Crystal record: Co5Se8 (C2/m)

Co5Se8 was derived from V5Te8 (C2/m) by replacing V by Co, then replacing Te by Se.

The geometry is from r2SCAN (VASP, 450 eV cutoff) under symmetry constraints. Values from PBEsol (VASP) and the machine-learned potential MACE-MPA-0 follow a separate relaxation.

Computing times, on virtual CPUs of a shared Intel Xeon server
Method | k-points | One run
r2SCAN (VASP) | 6×6×5 | not given
r2SCAN (GPAW) | 6×6×5 | 25 min on 8 CPUs
PBEsol (VASP) | 6×6×5 | not given
HSE06 (VASP) | 3×3×3 | not given
MACE-MPA-0 | n/a | under 1 s on 1 CPU
PBEsol+DMFT (w2dynamics) | 6×6×6 | not given
One run is the wall time to compute the 13-atom cell from scratch, at fixed geometry with those k-points, plus any analysis of its bands, orbitals and charges, which differs between methods. DMFT's k-points and times are for primitive cells, which can have fewer atoms, and one run covers its bands and all the iterations of its loop.

r2SCAN tends to overstate a metal's moments. The density of states is a broadened average over interpolated bands, and can be 20% or more from the value at the Fermi level itself. The spins were started parallel, and another order may lie lower.

Property | Method and value
Formation energy (eV/atom) | r2SCAN gives −0.342, PBEsol gives −0.367, MACE-MPA-0 gives −0.297
Spin moment per atom (μB) | r2SCAN gives 0.17, PBEsol gives 0.08
Volume per atom (Å³) | r2SCAN gives 17.37, PBEsol gives 16.20, MACE-MPA-0 gives 17.43
Bulk modulus (GPa) | MACE-MPA-0 gives 65
Density of states within 0.4 eV of E_F (states/eV per atom) | r2SCAN gives 0.40, PBEsol gives 0.62

It has no band gap in r2SCAN, and the states at the Fermi level are mainly Co d and Se p. Dynamical mean-field theory (PBEsol+DMFT in w2dynamics; U = 7.3 eV and J = 0.88 eV on Co d; a static U of 3 eV on Se p) describes the paramagnet at 600 K. Such results depend on U and J, and some true Mott insulators stay metals. The paramagnet is a Fermi liquid. It has a mass enhancement of 1.5 and unscreened d moments of up to 0.7 μB.

At 0 K, MACE-MPA-0 finds no imaginary vibration in a supercell of 52 atoms.

data_Co5Se8
_symmetry_space_group_name_H-M 'C2/m'
_symmetry_Int_Tables_number 12
_cell_length_a 10.437
_cell_length_b 7.071
_cell_length_c 8.023
_cell_angle_alpha 90
_cell_angle_beta 130.3
_cell_angle_gamma 90
loop_
_atom_site_label
_atom_site_fract_x
_atom_site_fract_y
_atom_site_fract_z
Co1 0 0 0
Co2 0 0.2607 0.5
Co3 0.2595 0 0.0066
Se1 0.0296 0 0.3325
Se2 0.5378 0 0.3345
Se3 0.2177 0.2485 0.1689